Relaxed structures: Ga2Al2BAs5

One point defect at a time was put into Ga2Al2BAs5: Al vacancy (site 1 of 2); Al-on-As antisite (site 4 of 5); B interstitial. The perfect cell has 30 atoms. Its lattice was held, and the atoms relaxed.

Ga2Al2BAs5 (Cm), relaxed in r2SCAN:
{"group": "Cm", "cell": {"a": 12.874, "b": 3.874, "c": 9.539, "beta": 118.93}, "sites": [["Al", "2a", 0.1926, 0, 0.7923], ["Al", "2a", 0.3059, 0.5, 0.2155], ["As", "2a", 0.004, 0, 0.2447], ["As", "2a", 0.0771, 0.5, 0.6441], ["As", "2a", 0.2054, 0, 0.0555], ["As", "2a", 0.3172, 0.5, 0.4813], ["As", "2a", 0.394, 0, 0.8203], ["B", "2a", 0.4014, 0, 0.6056], ["Ga", "2a", 0.1051, 0.5, 0.4062], ["Ga", "2a", 0.4972, 0.5, 0.9846]]}

Ga2Al2BAs5 (Cm), relaxed in PBEsol:
{"group": "Cm", "cell": {"a": 12.848, "b": 3.861, "c": 9.525, "beta": 118.89}, "sites": [["Al", "2a", 0.1925, 0, 0.7919], ["Al", "2a", 0.3064, 0.5, 0.2171], ["As", "2a", 0.0043, 0, 0.2443], ["As", "2a", 0.0758, 0.5, 0.6433], ["As", "2a", 0.2057, 0, 0.0557], ["As", "2a", 0.318, 0.5, 0.4834], ["As", "2a", 0.3939, 0, 0.819], ["B", "2a", 0.4009, 0, 0.6049], ["Ga", "2a", 0.1055, 0.5, 0.4066], ["Ga", "2a", 0.497, 0.5, 0.9839]]}

A neutral Al vacancy (site 1 of 2) in Ga2Al2BAs5 (Cm), 30-atom cell, relaxed in r2SCAN:
29
Lattice="6.4371 -5.8113 0.0257 6.4371 5.8113 0.0257 -4.6483 0 8.33" pbc="T T T"
Ga 6.415 -1.991 0.176
Ga -0.022 0.054 0.15
Ga 6.299 1.937 0.165
As 6.965 -0.005 1.518
As 6.965 3.879 1.518
As 7.083 -3.874 1.557
Al 2.997 -1.866 1.712
Al 9.434 -0.071 1.738
As 3.815 0.126 2.948
As 3.815 3.748 2.948
As 3.784 -3.874 2.963
B 5.87 -3.874 3.263
B 5.864 0.044 3.304
B 5.864 3.831 3.304
As -0.071 0.028 4.324
As 6.366 -1.965 4.35
As 6.39 1.937 4.36
Ga 2.346 0.023 4.919
Ga 2.346 3.851 4.919
Ga 2.341 -3.874 4.965
As 2.892 -1.929 6.311
As 9.329 -0.009 6.337
As 2.822 1.937 6.338
Al 5.323 -2.039 6.616
Al -1.114 0.102 6.59
Al 5.267 1.937 6.571
As -0.598 -1.919 7.849
As 5.839 -0.018 7.875
As -0.744 1.937 8.134

A neutral Al vacancy (site 1 of 2) in Ga2Al2BAs5 (Cm), 30-atom cell, relaxed in PBEsol:
29
Lattice="6.4239 -5.7918 0.0271 6.4239 5.7918 0.0271 -4.6371 0 8.3195" pbc="T T T"
Ga 6.404 -5.726 0.184
Ga 6.404 -1.996 0.184
Ga 6.266 1.931 0.177
As 6.947 -0.009 1.529
As 6.947 3.87 1.529
As 7.124 -3.861 1.577
Al 2.997 -1.839 1.721
Al 9.421 -0.092 1.748
As 3.806 0.202 2.913
As 3.806 3.659 2.913
As 3.797 -3.861 2.951
B 5.872 -3.861 3.258
B 5.849 0.044 3.308
B 5.849 3.817 3.308
As 6.345 -1.953 4.326
As -0.079 0.022 4.299
As 6.381 1.931 4.344
Ga 2.343 0.02 4.89
Ga 2.343 3.841 4.89
Ga 2.349 -3.861 4.953
As 2.893 -1.917 6.306
As 9.317 -0.014 6.333
As 2.783 1.931 6.332
Al 5.33 -2.063 6.612
Al -1.094 0.133 6.585
Al 5.24 1.931 6.552
As -0.596 -1.906 7.835
As 5.828 -0.025 7.862
As -0.794 1.931 8.223

A neutral Al-on-As antisite (site 4 of 5) in Ga2Al2BAs5 (Cm), 30-atom cell, relaxed in r2SCAN:
30
Lattice="6.4371 -5.8113 0.0257 6.4371 5.8113 0.0257 -4.6483 0 8.33" pbc="T T T"
Ga 6.4 -1.917 0.179
Ga 12.811 0 0.153
Ga 6.4 1.917 0.179
As 6.905 -3.879 1.519
As 6.905 3.879 1.519
Al 2.895 -1.825 1.606
As 7.026 0 1.55
Al 2.895 1.825 1.606
Al 9.459 0 1.771
As 3.782 -3.758 2.985
As 3.782 3.758 2.985
Al 3.959 0 3.195
B 5.859 -3.853 3.326
B 6.02 0 3.348
B 5.859 3.853 3.326
As -0.121 0 4.327
As 6.433 -1.951 4.372
As 6.433 1.951 4.372
Ga 2.28 0 4.947
Ga 2.351 -3.821 5.001
Ga 2.351 3.821 5.001
As 9.296 0 6.325
As 2.864 -1.903 6.369
As 2.864 1.903 6.369
Al -1.177 0 6.512
Al 5.281 -1.922 6.554
Al 5.281 1.922 6.554
As -0.588 -1.931 7.835
As -0.588 1.931 7.835
As 5.834 0 7.905

A neutral Al-on-As antisite (site 4 of 5) in Ga2Al2BAs5 (Cm), 30-atom cell, relaxed in PBEsol:
30
Lattice="6.4239 -5.7918 0.0271 6.4239 5.7918 0.0271 -4.6371 0 8.3195" pbc="T T T"
Ga 6.385 -1.912 0.187
Ga 12.782 0 0.161
Ga 6.385 1.912 0.187
As 6.889 -3.867 1.53
As 6.889 3.867 1.53
Al 2.893 -1.789 1.621
As 7.014 0 1.556
Al 2.893 1.789 1.621
Al 9.447 0 1.782
As 3.784 -3.734 2.982
As 3.784 3.734 2.982
Al 3.975 0 3.212
B 5.847 -3.839 3.325
B 5.847 3.839 3.325
B 6.038 0 3.354
As -0.136 0 4.302
As 6.423 -1.941 4.351
As 6.423 1.941 4.351
Ga 2.255 0 4.924
Ga 2.353 -3.806 4.991
Ga 2.353 3.806 4.991
As 9.271 0 6.323
As 2.846 -1.888 6.361
As 2.846 1.888 6.361
Al 5.268 -1.912 6.531
Al -1.171 0 6.499
Al 5.268 1.912 6.531
As -0.591 -1.929 7.827
As -0.591 1.929 7.827
As 5.817 0 7.896

A neutral B interstitial in Ga2Al2BAs5 (Cm), 30-atom cell, relaxed in r2SCAN:
31
Lattice="6.4371 -5.8113 0.0257 6.4371 5.8113 0.0257 -4.6483 0 8.33" pbc="T T T"
Ga 6.45 -2.021 0.118
Ga 0.054 -0.05 0.146
Ga 6.425 1.925 0.365
As 6.968 -3.921 1.54
As 7.173 -0.153 1.478
Al 9.577 0.025 1.723
As 7.038 3.908 1.659
Al 2.961 2.044 1.783
Al 3.087 -1.816 1.911
As 3.835 -3.857 2.998
As 3.825 3.947 3.034
As 3.635 0.207 3.203
B 6.383 -0.589 3.285
B 5.916 -4.009 3.354
B 5.886 4.057 3.411
B 5.517 0.651 3.768
As 6.493 -2.263 4.392
As -0.104 0.037 4.412
As 6.348 2.314 4.507
Ga 2.322 -3.878 4.943
Ga 2.42 3.801 5.05
Ga 2.222 0.05 5.161
As 2.923 -1.968 6.309
As 9.312 0.003 6.343
As 2.912 1.931 6.517
Al 5.339 -1.927 6.572
Al -1.168 0.057 6.625
Al 5.316 2.032 6.723
As 5.961 0.014 7.87
As -0.576 -1.83 8.02
As -0.558 1.98 7.969

A neutral B interstitial in Ga2Al2BAs5 (Cm), 30-atom cell, relaxed in PBEsol:
31
Lattice="6.4239 -5.7918 0.0271 6.4239 5.7918 0.0271 -4.6371 0 8.3195" pbc="T T T"
Ga 6.427 -2.024 0.114
Ga 0.06 -0.059 0.15
Ga 6.406 1.914 0.387
As 6.946 -3.911 1.545
As 7.142 -0.165 1.485
Al 9.551 0.025 1.718
As 7.03 3.893 1.672
Al 2.949 2.047 1.777
Al 3.09 -1.798 1.922
As 3.84 -3.846 2.995
As 3.828 3.937 3.036
As 3.643 0.222 3.211
B 5.904 -4.005 3.347
B 6.36 -0.6 3.29
B 5.877 4.053 3.404
B 5.52 0.664 3.776
As 6.48 -2.275 4.381
As -0.101 0.037 4.392
As 6.348 2.328 4.496
Ga 2.322 -3.867 4.927
Ga 2.416 3.777 5.043
Ga 2.214 0.049 5.162
As 2.917 -1.967 6.302
As 9.285 0 6.334
As 2.9 1.92 6.526
Al 5.332 -1.918 6.553
Al -1.166 0.062 6.603
Al 5.307 2.027 6.707
As 5.956 0.015 7.857
As -0.584 -1.818 8.01
As -0.554 1.977 7.957
